Relaxed structures: GeSiN2O

The amount of S in GeSiN2O was varied, by putting it in place of one N atom (next to 1 Ge and 2 Si) in cells of 30, 20 and 10 atoms. In each cell the atoms and the lattice relaxed.

S substituting for N (next to 1 Ge and 2 Si) in GeSiN2O (P21), 8.33% S, spin-polarized, relaxed in PBEsol (Quantum ESPRESSO):
30
Lattice="-2.5255 5.1602 4.9197 -5.3774 -4.9701 -0.0627 3.0865 -5.0312 4.7685" pbc="T T T"
O -4.762 -4.04 1.023
Si -0.917 0.534 1.439
N -1.279 -1.128 1.639
N -1.257 -3.597 3.121
Si -1.486 -1.872 3.224
Si -6.989 -1.587 3.209
S -1.535 1.278 3.339
O -2.884 -6.58 3.59
O -3 -1.463 3.698
N -0.299 -6.18 4.246
N -0.333 -1.235 4.338
N -5.814 -0.987 4.321
Ge -0.553 -4.398 4.612
Ge -6.062 0.783 4.691
Ge 1.261 -1.913 4.873
Ge -4.249 -1.766 4.919
Ge -4.332 3.285 4.977
N 1.094 -3.728 5.102
N -4.366 -3.55 5.259
N -4.515 1.508 5.288
Ge -0.566 0.338 5.5
O -1.663 -4.041 5.949
O -1.98 1.345 6.108
Si -3.228 -4.25 6.35
N -3.646 -5.967 6.392
N -3.734 -0.899 6.484
Si -3.477 0.824 6.494
N -3.476 -3.435 7.888
Si -3.893 -1.744 8.001
O -0.02 -1.228 8.554

S substituting for N (next to 1 Ge and 2 Si) in GeSiN2O (P21), 12.5% S, spin-polarized, relaxed in PBEsol (Quantum ESPRESSO):
20
Lattice="2.9916 0.0525 4.8421 -2.6091 5.2734 5.0115 -2.3679 -4.9121 4.7558" pbc="T T T"
Si -1.506 -1.85 3.171
S -1.559 1.332 3.353
N -0.351 -1.18 4.249
N 0.996 1.46 5.279
Ge -0.643 0.432 5.395
O -1.683 -4.049 5.907
O -1.988 1.464 6.196
Si 2.114 0.622 6.287
N 1.664 -1.041 6.425
Si -3.993 -1.451 8.092
N -3.848 1.695 8.077
O -0.01 -1.376 8.547
O -0.119 3.923 8.699
N -2.821 -0.851 9.207
Ge -3.128 0.924 9.591
Ge -1.25 -1.639 9.79
Ge -1.391 3.422 9.833
N -1.544 1.637 10.139
N -0.763 -0.73 11.359
Si -0.506 1.007 11.368

S substituting for N (next to 1 Ge and 2 Si) in GeSiN2O (P21), 25% S, spin-polarized, relaxed in PBEsol (Quantum ESPRESSO):
10
Lattice="-0.3031 5.2341 0.2472 -2.5214 0.3852 4.9793 5.51 -0.3271 -0.0643" pbc="T T T"
Ge 3.528 3.023 0.142
Ge 1.814 0.205 0.332
N 3.427 1.209 0.376
O 0.544 1.278 1.381
Si 4.536 0.442 1.45
N 3.914 3.956 1.739
S 3.674 1.148 3.337
Si -1.71 3.638 3.429
O 2.362 3.733 4.009
N -0.461 4.206 4.435
